Relaxed structures: GdNbO4

The amount of N in GdNbO4 was varied, by putting it in place of one O atom (site 1 of 2) in cells of 24 and 12 atoms. In each cell the atoms and the lattice relaxed.

GdNbO4 (C2/c), spin-polarized, relaxed in PBE (VASP):
{"group": "C2/c", "cell": {"a": 7.226, "b": 11.235, "c": 5.171, "beta": 131.99}, "sites": [["Gd", "4e", 0, 0.128, 0.75], ["Nb", "4e", 0, 0.391, 0.25], ["O", "8f", 0.157, 0.2915, 0.1597], ["O", "8f", 0.2469, 0.4665, 0.6927]]}
